Relaxed structures: La2TaIr3Si4

In La2TaIr3Si4, one Ta atom in 4 was replaced by Nb or W. All runs used one cell of 40 atoms, in which the atoms and the lattice relaxed.

La2TaIr3Si4 (P-4m2), relaxed in r2SCAN:
{"group": "P-4m2", "cell": {"a": 4.177, "c": 10.487}, "sites": [["Ir", "1b", 0.5, 0.5, 0], ["Ir", "2g", 0, 0.5, 0.3811], ["La", "2g", 0, 0.5, 0.7392], ["Si", "1c", 0.5, 0.5, 0.5], ["Si", "1d", 0, 0, 0.5], ["Si", "2g", 0, 0.5, 0.1447], ["Ta", "1a", 0, 0, 0]]}

La2TaIr3Si4 (P-4m2), relaxed in PBEsol:
{"group": "P-4m2", "cell": {"a": 4.15, "c": 10.405}, "sites": [["Ir", "1b", 0.5, 0.5, 0], ["Ir", "2g", 0, 0.5, 0.3802], ["La", "2g", 0, 0.5, 0.7398], ["Si", "1c", 0.5, 0.5, 0.5], ["Si", "1d", 0, 0, 0.5], ["Si", "2g", 0, 0.5, 0.1452], ["Ta", "1a", 0, 0, 0]]}

La2TaIr3Si4 (P-4m2), relaxed in HSE06:
{"group": "P-4m2", "cell": {"a": 4.156, "c": 10.489}, "sites": [["Ir", "1b", 0.5, 0.5, 0], ["Ir", "2g", 0, 0.5, 0.3818], ["La", "2g", 0, 0.5, 0.7386], ["Si", "1c", 0.5, 0.5, 0.5], ["Si", "1d", 0, 0, 0.5], ["Si", "2g", 0, 0.5, 0.1461], ["Ta", "1a", 0, 0, 0]]}

La2TaIr3Si4 (P-4m2), relaxed in HISS:
{"group": "P-4m2", "cell": {"a": 4.142, "c": 10.484}, "sites": [["Ir", "1b", 0.5, 0.5, 0], ["Ir", "2g", 0, 0.5, 0.3821], ["La", "2g", 0, 0.5, 0.7381], ["Si", "1c", 0.5, 0.5, 0.5], ["Si", "1d", 0, 0, 0.5], ["Si", "2g", 0, 0.5, 0.1466], ["Ta", "1a", 0, 0, 0]]}

Nb substituting for Ta in La2TaIr3Si4 (P-4m2), 1 in 4, relaxed in r2SCAN:
{"group": "I-4m2", "cell": {"a": 8.361, "c": 20.95}, "sites": [["Ir", "8g", 0.2484, 0.2484, 0.5], ["Ir", "8i", 0, 0.2499, 0.6907], ["Ir", "8i", 0, 0.25, 0.1905], ["La", "8i", 0, 0.2499, 0.8697], ["La", "8i", 0, 0.25, 0.3695], ["Nb", "2a", 0, 0, 0], ["Si", "2c", 0, 0.5, 0.25], ["Si", "2d", 0, 0.5, 0.75], ["Si", "4e", 0, 0, 0.2499], ["Si", "8h", 0.2499, 0.2501, 0.25], ["Si", "8i", 0, 0.2498, 0.5726], ["Si", "8i", 0, 0.2505, 0.072], ["Ta", "2b", 0, 0, 0.5], ["Ta", "4f", 0, 0.5, 0.5002]]}

Nb substituting for Ta in La2TaIr3Si4 (P-4m2), 1 in 4, relaxed in PBEsol:
{"group": "I-4m2", "cell": {"a": 8.307, "c": 20.786}, "sites": [["Ir", "8g", 0.2486, 0.2486, 0.5], ["Ir", "8i", 0, 0.2499, 0.6903], ["Ir", "8i", 0, 0.2501, 0.19], ["La", "8i", 0, 0.2499, 0.87], ["La", "8i", 0, 0.25, 0.3698], ["Nb", "2a", 0, 0, 0], ["Si", "2c", 0, 0.5, 0.25], ["Si", "2d", 0, 0.5, 0.75], ["Si", "4e", 0, 0, 0.2498], ["Si", "8h", 0.2498, 0.2502, 0.25], ["Si", "8i", 0, 0.2498, 0.5728], ["Si", "8i", 0, 0.2502, 0.0722], ["Ta", "2b", 0, 0, 0.5], ["Ta", "4f", 0, 0.5, 0.5002]]}

Nb substituting for Ta in La2TaIr3Si4 (P-4m2), 1 in 4, relaxed in HSE06:
{"group": "I-4m2", "cell": {"a": 8.318, "c": 20.952}, "sites": [["Ir", "8g", 0.2487, 0.2487, 0.5], ["Ir", "8i", 0, 0.2499, 0.691], ["Ir", "8i", 0, 0.25, 0.1908], ["La", "8i", 0, 0.2498, 0.8694], ["La", "8i", 0, 0.2501, 0.3693], ["Nb", "2a", 0, 0, 0], ["Si", "2c", 0, 0.5, 0.25], ["Si", "2d", 0, 0.5, 0.75], ["Si", "4e", 0, 0, 0.2499], ["Si", "8h", 0.2499, 0.2501, 0.25], ["Si", "8i", 0, 0.2498, 0.5733], ["Si", "8i", 0, 0.2502, 0.0727], ["Ta", "2b", 0, 0, 0.5], ["Ta", "4f", 0, 0.5, 0.5002]]}

Nb substituting for Ta in La2TaIr3Si4 (P-4m2), 1 in 4, relaxed in HISS:
{"group": "I-4m2", "cell": {"a": 8.291, "c": 20.946}, "sites": [["Ir", "8g", 0.2489, 0.2489, 0.5], ["Ir", "8i", 0, 0.2499, 0.191], ["Ir", "8i", 0, 0.25, 0.6911], ["La", "8i", 0, 0.2498, 0.8691], ["La", "8i", 0, 0.2501, 0.369], ["Nb", "2a", 0, 0, 0], ["Si", "2c", 0, 0.5, 0.25], ["Si", "2d", 0, 0.5, 0.75], ["Si", "4e", 0, 0, 0.25], ["Si", "8h", 0.25, 0.25, 0.25], ["Si", "8i", 0, 0.2498, 0.5735], ["Si", "8i", 0, 0.2505, 0.073], ["Ta", "2b", 0, 0, 0.5], ["Ta", "4f", 0, 0.5, 0.5002]]}

W substituting for Ta in La2TaIr3Si4 (P-4m2), 1 in 4, relaxed in r2SCAN:
{"group": "I-4m2", "cell": {"a": 8.359, "c": 20.862}, "sites": [["Ir", "8g", 0.2484, 0.2484, 0.5], ["Ir", "8i", 0, 0.2489, 0.691], ["Ir", "8i", 0, 0.2503, 0.1895], ["La", "8i", 0, 0.2504, 0.3698], ["La", "8i", 0, 0.2505, 0.8697], ["Si", "2c", 0, 0.5, 0.25], ["Si", "2d", 0, 0.5, 0.75], ["Si", "4e", 0, 0, 0.2491], ["Si", "8h", 0.2489, 0.2511, 0.25], ["Si", "8i", 0, 0.2436, 0.07], ["Si", "8i", 0, 0.2498, 0.5725], ["Ta", "2b", 0, 0, 0.5], ["Ta", "4f", 0, 0.5, 0.5], ["W", "2a", 0, 0, 0]]}

W substituting for Ta in La2TaIr3Si4 (P-4m2), 1 in 4, relaxed in PBEsol:
{"group": "I-4m2", "cell": {"a": 8.307, "c": 20.696}, "sites": [["Ir", "8g", 0.2488, 0.2488, 0.5], ["Ir", "8i", 0, 0.249, 0.6905], ["Ir", "8i", 0, 0.2504, 0.189], ["La", "8i", 0, 0.2504, 0.37], ["La", "8i", 0, 0.2505, 0.8701], ["Si", "2c", 0, 0.5, 0.25], ["Si", "2d", 0, 0.5, 0.75], ["Si", "4e", 0, 0, 0.2491], ["Si", "8h", 0.2491, 0.2509, 0.25], ["Si", "8i", 0, 0.2437, 0.0705], ["Si", "8i", 0, 0.25, 0.5727], ["Ta", "2b", 0, 0, 0.5], ["Ta", "4f", 0, 0.5, 0.0002], ["W", "2a", 0, 0, 0]]}

W substituting for Ta in La2TaIr3Si4 (P-4m2), 1 in 4, relaxed in HSE06:
{"group": "I-4m2", "cell": {"a": 8.319, "c": 20.853}, "sites": [["Ir", "8g", 0.2483, 0.2483, 0.5], ["Ir", "8i", 0, 0.2488, 0.6913], ["Ir", "8i", 0, 0.2503, 0.1897], ["La", "8i", 0, 0.2501, 0.3694], ["La", "8i", 0, 0.2507, 0.8694], ["Si", "2c", 0, 0.5, 0.25], ["Si", "2d", 0, 0.5, 0.75], ["Si", "4e", 0, 0, 0.249], ["Si", "8h", 0.249, 0.251, 0.25], ["Si", "8i", 0, 0.2428, 0.0707], ["Si", "8i", 0, 0.25, 0.5732], ["Ta", "2b", 0, 0, 0.5], ["Ta", "4f", 0, 0.5, 0.0001], ["W", "2a", 0, 0, 0]]}

W substituting for Ta in La2TaIr3Si4 (P-4m2), 1 in 4, relaxed in HISS:
{"group": "I-4m2", "cell": {"a": 8.291, "c": 20.843}, "sites": [["Ir", "8g", 0.2483, 0.2483, 0.5], ["Ir", "8i", 0, 0.2488, 0.6914], ["Ir", "8i", 0, 0.2502, 0.19], ["La", "8i", 0, 0.2501, 0.3692], ["La", "8i", 0, 0.2507, 0.8692], ["Si", "2c", 0, 0.5, 0.25], ["Si", "2d", 0, 0.5, 0.75], ["Si", "4e", 0, 0, 0.2491], ["Si", "8h", 0.2491, 0.2509, 0.25], ["Si", "8i", 0, 0.2426, 0.0709], ["Si", "8i", 0, 0.2501, 0.5734], ["Ta", "2b", 0, 0, 0.5], ["Ta", "4f", 0, 0.5, 0.0001], ["W", "2a", 0, 0, 0]]}
